Computed properties of Ba6PdAg5 (Cmmm)

The starting structure is a calculated one from the Alexandria database (agm006096559).

Method
Structure relaxed by r2SCAN in our DFT code. Relaxed separately: PBEsol (our DFT code), the machine-learned potential MACE-MPA-0 and r2SCAN+D3(BJ)-ATM (our DFT code).

Computing times, on virtual CPUs of a shared AMD EPYC server
Method | k-points | One run
r2SCAN (our DFT code) | 6×6×4 | 79 s on 2 CPUs
r2SCAN (VASP) | 6×6×4 | not given
PBEsol (our DFT code) | 6×6×4 | 1.7 min on 1 CPU
r2SCAN+D3(BJ)-ATM (our DFT code) | 6×6×4 | 89 s on 2 CPUs
HSE06 (our DFT code) | 6×6×4 | 72 s on 12 CPUs
HISS (our DFT code) | 6×6×4 | 1.7 min on 12 CPUs
MACE-MPA-0 | n/a | under 1 s on 1 CPU
One run is the wall time to compute the 12-atom cell from scratch, at fixed geometry with those k-points, plus any analysis of its bands, orbitals and charges, which differs between methods.

The density of states is a broadened average over interpolated bands, and can be 20% or more from the value at the Fermi level itself.

Structure
data_Ba6PdAg5
_symmetry_space_group_name_H-M 'Cmmm'
_symmetry_Int_Tables_number 65
_cell_length_a 5.701
_cell_length_b 17.057
_cell_length_c 8.143
_cell_angle_alpha 90
_cell_angle_beta 90
_cell_angle_gamma 90
loop_
_atom_site_label
_atom_site_fract_x
_atom_site_fract_y
_atom_site_fract_z
Pd1 0 0.5 0
Ag1 0 0.5 0.5
Ag2 0 0.1724 0
Ag3 0 0.1667 0.5
Ba1 0 0 0.2396
Ba2 0 0.338 0.2466

Properties
Formation energy (eV/atom): r2SCAN gives −0.278, PBEsol gives −0.242, MACE-MPA-0 gives −0.285, r2SCAN+D3(BJ)-ATM gives −0.270
Volume per atom (Å³): r2SCAN gives 32.99, PBEsol gives 31.00, MACE-MPA-0 gives 34.34, r2SCAN+D3(BJ)-ATM gives 32.24
Bulk modulus (GPa): PBEsol gives 29, MACE-MPA-0 gives 21
Density of states within 0.4 eV of E_F (states/eV per atom): r2SCAN gives 0.77, PBEsol gives 0.76, r2SCAN+D3(BJ)-ATM gives 0.76
Shear modulus (GPa): PBEsol gives 13, MACE-MPA-0 gives 11
Debye temperature from elasticity (K): PBEsol gives 151, MACE-MPA-0 gives 139
Highest phonon at Γ (cm⁻¹): PBEsol gives 99, MACE-MPA-0 gives 84

It has no band gap in r2SCAN. It has none in HSE06 or HISS either.

Stability
At 0 K, PBEsol finds no imaginary vibration at the zone centre.